Relaxed structures: NiO

In NiO, one Ni atom in 14 was replaced by Li, Al or Cr. All runs used one cell of 28 atoms, in which the atoms and the lattice relaxed.

Li substituting for Ni in NiO (R-3m), 1 in 14, spin-polarized, relaxed in PBEsol (VASP):
{"group": "R-3", "cell": {"a": 7.695, "c": 14.184}, "sites": [["Li", "3a", 0, 0, 0], ["Ni", "3b", 0, 0, 0.5], ["Ni", "18f", 0.0482, 0.8119, 0.1651], ["Ni", "18f", 0.0507, 0.8078, 0.6671], ["O", "6c", 0, 0, 0.2511], ["O", "18f", 0.0465, 0.8012, 0.9128], ["O", "18f", 0.0471, 0.8104, 0.416]]}

Cr substituting for Ni in NiO (R-3m), 1 in 14, spin-polarized, relaxed in PBEsol (VASP):
{"group": "R-3", "cell": {"a": 7.734, "c": 14.288}, "sites": [["Cr", "3a", 0, 0, 0], ["Ni", "3b", 0, 0, 0.5], ["Ni", "18f", 0.0466, 0.8095, 0.6666], ["Ni", "18f", 0.0493, 0.8097, 0.1675], ["O", "6c", 0, 0, 0.2503], ["O", "18f", 0.0463, 0.8086, 0.4164], ["O", "18f", 0.0472, 0.8166, 0.9182]]}
